Crystal record: La2Pd2Ge (P4/mbm)

The starting structure is a calculated one from the Alexandria database (agm002339640).

r2SCAN: meta-GGA DFT (our DFT code), gave the structure
HSE06: hybrid DFT (our DFT code), at the r2SCAN geometry
PBEsol: plane-wave DFT (our DFT code), relaxed for itself
MACE-MPA-0: machine-learned potential, relaxed for itself

Computing times, on virtual CPUs of a shared AMD EPYC server
Method | k-points | One run
r2SCAN (our DFT code) | 4×4×7 | 58 s on 1 CPU
r2SCAN (VASP) | 4×4×7 | not given
PBEsol (our DFT code) | 4×4×7 | 31 s on 1 CPU
r2SCAN+D3(BJ)-ATM (our DFT code) | 4×4×7 | 34 s on 1 CPU
HSE06 (our DFT code) | 4×4×7 | 84 s on 6 CPUs
MACE-MPA-0 | n/a | under 1 s on 1 CPU
One run is the wall time to compute the 10-atom cell from scratch, at fixed geometry with those k-points, plus any analysis of its bands, orbitals and charges, which differs between methods.

HSE06 tends to make a metal's bands too wide and its moments too large, so a GGA is often nearer to measurement. The density of states is a broadened average over interpolated bands, and can be 20% or more from the value at the Fermi level itself.

Property | r2SCAN | HSE06 | PBEsol | MACE-MPA-0
Formation energy (eV/atom) | −0.853 | n/a | −0.799 | −0.822
Volume per atom (Å³) | 23.48 | n/a | 22.56 | 24.14
Bulk modulus (GPa) | n/a | n/a | 84 | 70
Density of states at E_F (states/eV per atom) | 0.57 | 0.50 | 0.63 | n/a
Highest phonon at Γ (cm⁻¹) | n/a | n/a | 170 | 156

It has no band gap in r2SCAN. It has none in HSE06 either.

At 0 K, PBEsol finds no imaginary vibration at the zone centre.

data_La2Pd2Ge
_symmetry_space_group_name_H-M 'P4/mbm'
_symmetry_Int_Tables_number 127
_cell_length_a 7.646
_cell_length_b 7.646
_cell_length_c 4.017
_cell_angle_alpha 90
_cell_angle_beta 90
_cell_angle_gamma 90
loop_
_atom_site_label
_atom_site_fract_x
_atom_site_fract_y
_atom_site_fract_z
Ge1 0 0 0.5
Pd1 0.1268 0.3732 0.5
La1 0.3158 0.1842 0